Trigonal V2Ta3Nb2C7 from first principles

The starting structure is that of TaC (Fm-3m), with 2/7 of the Ta replaced by Nb and 2/7 of the Ta replaced by V in one ordered arrangement.

We optimised the atoms and lattice with plane-wave r2SCAN in VASP, keeping the symmetry. For comparison we relaxed it with PBEsol (VASP) and the machine-learned potential PET-OMAD-S.

Computing times, on virtual CPUs of a shared Intel Xeon server
Method | k-points | One run
r2SCAN (VASP) | 11×11×11 | 4.4 min on 16 CPUs
PBEsol (VASP) | 11×11×11 | 3.2 min on 12 CPUs
MVS (VASP) | 11×11×11 | 6.1 min on 8 CPUs
PET-OMAD-S | n/a | under 1 s on 1 CPU
One run is the wall time to compute the 14-atom cell from scratch, at fixed geometry with those k-points, plus any analysis of its bands, orbitals and charges, which differs between methods.

The formation energy's elemental references include diamond-cubic C. The density of states is a broadened average over interpolated bands, and can be 20% or more from the value at the Fermi level itself. The k-mesh alone can make changes of about 3% in the density of states, so its trend here is hardly resolved.

The crystal is trigonal (R3m). Its primitive cell in POSCAR format:
V2Ta3Nb2C7
1.0
0 -1.5586 2.6996
0 -1.5586 -2.6996
17.6204 1.5586 -0.8999
C V Nb Ta
7 2 2 3
Direct
0.2822 0.6411 0.9232
0.8503 0.9251 0.7754
0.4289 0.2145 0.6434
0.9994 0.4997 0.499
0.5775 0.7888 0.3663
0.1465 0.0733 0.2198
0.7152 0.3576 0.0728
0.1411 0.5705 0.7116
0.2874 0.1437 0.431
0.9992 0.9996 0.9989
0.5653 0.2826 0.8479
0.7141 0.857 0.5711
0.8636 0.4318 0.2954
0.4294 0.7147 0.1441

At 0 K, PET-OMAD-S finds it unstable, with imaginary vibration in a supercell of 56 atoms (down to 40i cm⁻¹).

Method | Formation energy (eV/atom) | Volume per atom (Å³) | Bulk modulus (GPa) | Density of states within 0.4 eV of E_F (states/eV per atom)
r2SCAN | −0.652 | 10.59 | n/a | 0.38
PBEsol | −0.593 | 10.38 | n/a | 0.39
PET-OMAD-S | −0.602 | 10.36 | 292 | n/a

It has no band gap in r2SCAN.